Relaxed structures: MoIrCo3Ni3

In MoIrCo3Ni3, one Ni atom in 12 (next to 4 Co, 4 Ir and 4 Ni) was replaced by Al, Fe or Pt. All runs used one cell of 32 atoms, in which the atoms and the lattice relaxed.

Al substituting for Ni (next to 4 Co, 4 Ir and 4 Ni) in MoIrCo3Ni3 (P-4m2), 1 in 12, spin-polarized, relaxed in PBEsol:
{"group": "I-4m2", "cell": {"a": 7.145, "c": 14.315}, "sites": [["Al", "2c", 0, 0.5, 0.25], ["Co", "2a", 0, 0, 0], ["Co", "2b", 0, 0, 0.5], ["Co", "4f", 0, 0.5, 0.0002], ["Co", "8i", 0, 0.2447, 0.3775], ["Co", "8i", 0, 0.2492, 0.8778], ["Ir", "8h", 0.248, 0.252, 0.75], ["Mo", "8g", 0.2497, 0.2497, 0], ["Ni", "2d", 0, 0.5, 0.75], ["Ni", "4e", 0, 0, 0.2502], ["Ni", "8i", 0, 0.2468, 0.1228], ["Ni", "8i", 0, 0.2503, 0.6224]]}

Fe substituting for Ni (next to 4 Co, 4 Ir and 4 Ni) in MoIrCo3Ni3 (P-4m2), 1 in 12, spin-polarized, relaxed in PBEsol:
{"group": "I-4m2", "cell": {"a": 7.119, "c": 14.326}, "sites": [["Co", "2a", 0, 0, 0], ["Co", "2b", 0, 0, 0.5], ["Co", "4f", 0, 0.5, 0.5007], ["Co", "8i", 0, 0.2495, 0.8763], ["Co", "8i", 0, 0.2498, 0.3773], ["Fe", "2c", 0, 0.5, 0.25], ["Ir", "8h", 0.2487, 0.2513, 0.25], ["Mo", "8g", 0.2498, 0.2498, 0], ["Ni", "2d", 0, 0.5, 0.75], ["Ni", "4e", 0, 0, 0.2506], ["Ni", "8i", 0, 0.2496, 0.6234], ["Ni", "8i", 0, 0.2506, 0.123]]}

Pt substituting for Ni (next to 4 Co, 4 Ir and 4 Ni) in MoIrCo3Ni3 (P-4m2), 1 in 12, spin-polarized, relaxed in PBEsol:
{"group": "I-4m2", "cell": {"a": 7.171, "c": 14.303}, "sites": [["Co", "2a", 0, 0, 0], ["Co", "2b", 0, 0, 0.5], ["Co", "4f", 0, 0.5, 0.0002], ["Co", "8i", 0, 0.2472, 0.3778], ["Co", "8i", 0, 0.2507, 0.8771], ["Ir", "8h", 0.2437, 0.2563, 0.75], ["Mo", "8g", 0.2495, 0.2495, 0.5], ["Ni", "2d", 0, 0.5, 0.75], ["Ni", "4e", 0, 0, 0.2501], ["Ni", "8i", 0, 0.2465, 0.1224], ["Ni", "8i", 0, 0.2499, 0.6223], ["Pt", "2c", 0, 0.5, 0.25]]}
